Relaxed structures: Y2FeNiGe4

Films of Y2FeNiGe4 with (010) faces were cut to different thicknesses. Each has the bulk's composition, and bare surfaces. Indices refer to the conventional cell of the ordered crystal (Amm2). The in-plane lattice was held at the bulk's, and all atoms relaxed.

Y2FeNiGe4 (Amm2), relaxed in r2SCAN:
{"group": "Amm2", "cell": {"a": 4.126, "b": 4.145, "c": 16.562}, "sites": [["Fe", "2a", 0, 0, 0.7908], ["Ge", "2a", 0, 0, 0.3578], ["Ge", "2a", 0, 0, 0.6552], ["Ge", "2b", 0.5, 0, 0.5656], ["Ge", "2b", 0.5, 0, 0.8566], ["Ni", "2b", 0.5, 0, 0.4294], ["Y", "2a", 0, 0, 0.9987], ["Y", "2b", 0.5, 0, 0.2172]]}

The (010) surface of Y2FeNiGe4 (Amm2), 4.1 Å film, relaxed in r2SCAN:
16
Lattice="16.5609 0 0 0 4.1261 0 0 0 15.0489" pbc="T T F"
Ge 14.553 0 5.916
Ge 5.521 2.063 6.098
Y 12.359 2.063 6.319
Y 7.768 0 6.375
Ge 2.632 0 7.027
Ni 15.124 2.063 6.955
Fe 5.031 0 7.141
Ge 1.122 2.063 7.363
Ge 9.402 2.063 7.686
Fe 13.312 0 7.908
Ge 10.912 0 8.022
Ni 6.843 2.063 8.094
Y 16.048 0 8.674
Y 4.078 2.063 8.73
Ge 13.801 2.063 8.95
Ge 6.273 0 9.133

The (010) surface of Y2FeNiGe4 (Amm2), 4.1 Å film, relaxed in PBEsol:
16
Lattice="16.4786 0 0 0 4.1104 0 0 0 15.0489" pbc="T T F"
Ge 14.484 0 5.919
Ge 5.498 2.055 6.09
Y 12.297 2.055 6.335
Y 7.726 0 6.373
Ge 2.627 0 7.018
Ni 15.057 2.055 6.966
Fe 5.008 0 7.134
Ge 1.094 2.055 7.345
Ge 9.333 2.055 7.704
Fe 13.247 0 7.915
Ge 10.866 0 8.03
Ni 6.817 2.055 8.083
Y 15.966 0 8.676
Y 4.057 2.055 8.714
Ge 13.737 2.055 8.959
Ge 6.245 0 9.13

The (010) surface of Y2FeNiGe4 (Amm2), 6.1 Å film, spin-polarized, relaxed in PBEsol (doubtful):
24
Lattice="16.4786 0 0 0 4.1104 0 0 0 17.0979" pbc="T T F"
Ge 6.031 2.055 6.178
Ge 14.174 0 6.349
Fe 4.839 0 6.404
Ge 1.064 2.055 6.43
Ni 15.26 2.055 6.511
Ge 2.516 0 6.572
Y 8.068 0 6.697
Y 11.993 2.055 6.768
Y 0.056 0 8.549
Ge 5.772 0 8.549
Ge 10.666 0 8.549
Fe 12.959 0 8.549
Y 3.615 2.055 8.549
Ni 6.933 2.055 8.549
Ge 9.246 2.055 8.549
Ge 14.234 2.055 8.549
Y 11.993 2.055 10.33
Y 8.068 0 10.401
Ge 2.516 0 10.526
Ni 15.26 2.055 10.587
Fe 4.839 0 10.693
Ge 14.174 0 10.748
Ge 1.064 2.055 10.668
Ge 6.031 2.055 10.92

The (010) surface of Y2FeNiGe4 (Amm2), 8.2 Å film, relaxed in r2SCAN:
32
Lattice="16.5609 0 0 0 4.1261 0 0 0 19.1468" pbc="T T F"
Ge 5.666 2.063 6.025
Ge 14.42 0 6.208
Ge 2.701 0 6.438
Y 7.814 0 6.5
Ni 15.458 2.063 6.557
Fe 4.968 0 6.735
Ge 1.201 2.063 6.686
Y 12.105 2.063 6.678
Ge 9.299 2.063 7.965
Fe 13.069 0 8.182
Ni 6.97 2.063 8.407
Ge 10.79 0 8.625
Y 3.595 2.063 8.605
Ge 14.26 2.063 8.551
Y 0.094 0 8.652
Ge 5.808 0 8.826
Ge 14.088 0 10.321
Ge 2.509 0 10.522
Y 8.374 0 10.495
Y 11.876 2.063 10.542
Ge 5.979 2.063 10.596
Ni 15.25 2.063 10.739
Fe 4.788 0 10.964
Ge 1.019 2.063 11.182
Fe 13.248 0 12.411
Y 3.825 2.063 12.469
Ge 9.481 2.063 12.461
Y 16.094 0 12.647
Ni 7.177 2.063 12.59
Ge 10.982 0 12.709
Ge 6.14 0 12.939
Ge 13.947 2.063 13.121

The (010) surface of Y2FeNiGe4 (Amm2), 8.2 Å film, relaxed in PBEsol:
32
Lattice="16.4786 0 0 0 4.1104 0 0 0 19.1468" pbc="T T F"
Ge 5.634 2.055 6.073
Ge 14.378 0 6.182
Ni 15.436 2.055 6.536
Ge 2.771 0 6.569
Y 7.791 0 6.58
Ge 1.251 2.055 6.645
Y 12.003 2.055 6.648
Fe 5.043 0 6.853
Fe 12.961 0 8.097
Ge 9.191 2.055 8.143
Ni 6.81 2.055 8.378
Ge 14.185 2.055 8.476
Y 0.115 0 8.609
Ge 10.694 0 8.573
Y 3.569 2.055 8.699
Ge 5.75 0 8.963
Ge 13.989 0 10.184
Y 11.808 2.055 10.448
Y 8.354 0 10.537
Ge 2.455 0 10.574
Ge 5.945 2.055 10.671
Ni 15.049 2.055 10.769
Fe 4.721 0 11.049
Ge 0.951 2.055 11.004
Fe 13.282 0 12.294
Y 3.764 2.055 12.499
Ge 9.49 2.055 12.502
Ge 11.01 0 12.578
Y 16.031 0 12.567
Ni 7.196 2.055 12.611
Ge 6.139 0 12.965
Ge 13.873 2.055 13.074

The (010) surface of Y2FeNiGe4 (Amm2), 10.2 Å film, spin-polarized, relaxed in r2SCAN:
40
Lattice="16.5609 0 0 0 4.1261 0 0 0 21.1957" pbc="T T F"
Ge 14.198 0 6.074
Ge 6.13 2.063 6.116
Fe 4.804 0 6.292
Ge 2.395 0 6.445
Ge 0.944 2.063 6.36
Y 8.194 0 6.589
Y 12.015 2.063 6.601
Ni 15.213 2.063 6.563
Fe 13.161 0 8.286
Ge 5.904 0 8.449
Y 3.639 2.063 8.448
Y 0.022 0 8.515
Ge 10.804 0 8.538
Ni 7.069 2.063 8.463
Ge 9.368 2.063 8.467
Ge 14.247 2.063 8.624
Ge 2.568 0 10.598
Fe 4.852 0 10.598
Y 8.296 0 10.598
Ge 14.214 0 10.598
Ge 1.15 2.063 10.598
Ge 5.987 2.063 10.598
Y 11.81 2.063 10.598
Ni 15.452 2.063 10.598
Ge 14.247 2.063 12.572
Y 0.022 0 12.681
Ge 5.904 0 12.747
Ge 10.804 0 12.658
Y 3.639 2.063 12.747
Ni 7.069 2.063 12.733
Ge 9.368 2.063 12.729
Fe 13.161 0 12.909
Y 8.194 0 14.606
Y 12.015 2.063 14.594
Ni 15.213 2.063 14.633
Ge 2.395 0 14.751
Ge 0.944 2.063 14.835
Fe 4.804 0 14.904
Ge 14.198 0 15.122
Ge 6.13 2.063 15.08

The (010) surface of Y2FeNiGe4 (Amm2), 10.2 Å film, spin-polarized, relaxed in PBEsol (doubtful):
40
Lattice="16.4786 0 0 0 4.1104 0 0 0 21.1957" pbc="T T F"
Ge 5.992 2.055 6.23
Ge 14.194 0 6.286
Fe 4.798 0 6.444
Ge 1.026 2.055 6.35
Ni 15.238 2.055 6.51
Ge 2.454 0 6.626
Y 8.049 0 6.688
Y 11.999 2.055 6.829
Fe 13.012 0 8.423
Ge 9.335 2.055 8.378
Y 3.602 2.055 8.542
Ni 7.05 2.055 8.507
Y -0.001 0 8.56
Ge 5.862 0 8.551
Ge 14.203 2.055 8.585
Ge 10.752 0 8.723
Ge 2.524 0 10.598
Fe 4.768 0 10.598
Y 8.233 0 10.598
Ge 14.091 0 10.598
Ge 1.109 2.055 10.598
Ge 5.912 2.055 10.598
Y 11.845 2.055 10.598
Ni 15.335 2.055 10.598
Ge 10.752 0 12.473
Y -0.001 0 12.636
Ge 5.862 0 12.644
Ge 14.203 2.055 12.61
Y 3.602 2.055 12.654
Ni 7.05 2.055 12.688
Fe 13.012 0 12.773
Ge 9.335 2.055 12.817
Y 11.999 2.055 14.367
Y 8.049 0 14.508
Ge 2.454 0 14.57
Ni 15.238 2.055 14.686
Fe 4.798 0 14.752
Ge 1.026 2.055 14.846
Ge 14.194 0 14.91
Ge 5.992 2.055 14.966
